Relaxed structures: Sr3SnHf2O9

In Sr3SnHf2O9 at 1.5 GPa, every Sr atom was replaced by Ca, Ge or Ba. Each began in the structure of Sr3SnHf2O9, and the atoms and the lattice relaxed at 1.5 GPa within its symmetry.

Sr3SnHf2O9 (P4/mmm), at 1.5 GPa, relaxed in PBEsol (VASP):
{"group": "P4/mmm", "cell": {"a": 4.08, "c": 12.179}, "sites": [["Hf", "2h", 0.5, 0.5, 0.1672], ["O", "1c", 0.5, 0.5, 0], ["O", "2e", 0, 0.5, 0.5], ["O", "2h", 0.5, 0.5, 0.3345], ["O", "4i", 0, 0.5, 0.1666], ["Sn", "1d", 0.5, 0.5, 0.5], ["Sr", "1a", 0, 0, 0], ["Sr", "2g", 0, 0, 0.3357]]}

Ca3SnHf2O9 (P4/mmm), at 1.5 GPa, relaxed in r2SCAN (VASP):
{"group": "P4/mmm", "cell": {"a": 4.049, "c": 12.094}, "sites": [["Ca", "1a", 0, 0, 0], ["Ca", "2g", 0, 0, 0.3365], ["Hf", "2h", 0.5, 0.5, 0.1673], ["O", "1c", 0.5, 0.5, 0], ["O", "2e", 0, 0.5, 0.5], ["O", "2h", 0.5, 0.5, 0.3351], ["O", "4i", 0, 0.5, 0.1668], ["Sn", "1d", 0.5, 0.5, 0.5]]}

Ca3SnHf2O9 (P4/mmm), at 1.5 GPa, relaxed in PBEsol (VASP):
{"group": "P4/mmm", "cell": {"a": 4.045, "c": 12.072}, "sites": [["Ca", "1a", 0, 0, 0], ["Ca", "2g", 0, 0, 0.3364], ["Hf", "2h", 0.5, 0.5, 0.1672], ["O", "1c", 0.5, 0.5, 0], ["O", "2e", 0, 0.5, 0.5], ["O", "2h", 0.5, 0.5, 0.3348], ["O", "4i", 0, 0.5, 0.1665], ["Sn", "1d", 0.5, 0.5, 0.5]]}

Ge3SnHf2O9 (P4/mmm), at 1.5 GPa, relaxed in r2SCAN (VASP):
{"group": "P4/mmm", "cell": {"a": 4.046, "c": 12.069}, "sites": [["Ge", "1a", 0, 0, 0], ["Ge", "2g", 0, 0, 0.3365], ["Hf", "2h", 0.5, 0.5, 0.1674], ["O", "1c", 0.5, 0.5, 0], ["O", "2e", 0, 0.5, 0.5], ["O", "2h", 0.5, 0.5, 0.3355], ["O", "4i", 0, 0.5, 0.1668], ["Sn", "1d", 0.5, 0.5, 0.5]]}

Ge3SnHf2O9 (P4/mmm), at 1.5 GPa, relaxed in PBEsol (VASP):
{"group": "P4/mmm", "cell": {"a": 4.037, "c": 12.033}, "sites": [["Ge", "1a", 0, 0, 0], ["Ge", "2g", 0, 0, 0.3364], ["Hf", "2h", 0.5, 0.5, 0.1673], ["O", "1c", 0.5, 0.5, 0], ["O", "2e", 0, 0.5, 0.5], ["O", "2h", 0.5, 0.5, 0.3353], ["O", "4i", 0, 0.5, 0.1665], ["Sn", "1d", 0.5, 0.5, 0.5]]}

Ba3SnHf2O9 (P4/mmm), at 1.5 GPa, relaxed in PBEsol (VASP):
{"group": "P4/mmm", "cell": {"a": 4.133, "c": 12.339}, "sites": [["Ba", "1a", 0, 0, 0], ["Ba", "2g", 0, 0, 0.3351], ["Hf", "2h", 0.5, 0.5, 0.167], ["O", "1c", 0.5, 0.5, 0], ["O", "2e", 0, 0.5, 0.5], ["O", "2h", 0.5, 0.5, 0.3341], ["O", "4i", 0, 0.5, 0.1666], ["Sn", "1d", 0.5, 0.5, 0.5]]}
